Computed properties of AgFeI4 (C2)

The starting structure is a calculated one, made by putting other elements into a structure from the Materials Project or the Crystallography Open Database and relaxing it with the learned potential PET-OMat.

The geometry is from PBEsol (VASP, 450 eV cutoff) under symmetry constraints. Single-point runs followed with the hybrid HSE06 (VASP). Values from the machine-learned potential PET-OMat-S follow a separate relaxation.

Computing times, on virtual CPUs of a shared AMD EPYC server
Method | k-points | One run
PBEsol (VASP) | 4×4×3 | 3.8 min on 12 CPUs
r2SCAN (VASP) | 4×4×3 | 10 min on 12 CPUs
HSE06 (VASP) | 2×2×2 | 8 min on 16 CPUs
PET-OMat-S | n/a | under 1 s on 1 CPU
One run is the wall time to compute the 12-atom cell from scratch, at fixed geometry with those k-points, plus any analysis of its bands, orbitals and charges, which differs between methods.

The relaxed crystal lies within 0.1 Å of the higher symmetry I-4. In a test of crystals so near a higher symmetry, about one in twenty had stopped over 1 meV per atom short of its minimum. Spin-orbit coupling is left out of the properties listed below, though the crystal holds I. The formation energy's elemental references include the I2 molecule. Bulk AgFeI4 was computed with one antiparallel order, which can lower its symmetry. At its relaxed geometry under PBEsol, the parallel order ends about 65 meV per magnetic atom higher, and no other order was tried.

data_AgFeI4
_symmetry_space_group_name_H-M 'C2'
_symmetry_Int_Tables_number 5
_cell_length_a 8.661
_cell_length_b 11.554
_cell_length_c 6.126
_cell_angle_alpha 90
_cell_angle_beta 134.84
_cell_angle_gamma 90
loop_
_atom_site_label
_atom_site_fract_x
_atom_site_fract_y
_atom_site_fract_z
Fe1 0 0.7485 0.5
Ag1 0 0.0017 0
I1 0.2745 0.1296 0.5371
I2 0.2426 0.3703 0.0199

At 0 K, PET-OMat-S finds no imaginary vibration in a supercell of 48 atoms.

Method | Band gap (eV) | Formation energy (eV/atom) | Volume per atom (Å³) | Bulk modulus (GPa)
PBEsol | 0.54 | −0.359 | 36.22 | n/a
HSE06 | 2.03 | n/a | n/a | n/a
PET-OMat-S | n/a | −0.367 | 43.35 | 4

In PBEsol the gap is indirect; the valence edge is mainly I p and Fe d; the conduction edge is mainly Fe d. PBEsol+DMFT in the program w2dynamics has no result, as it moved more charge than its fixed density allows.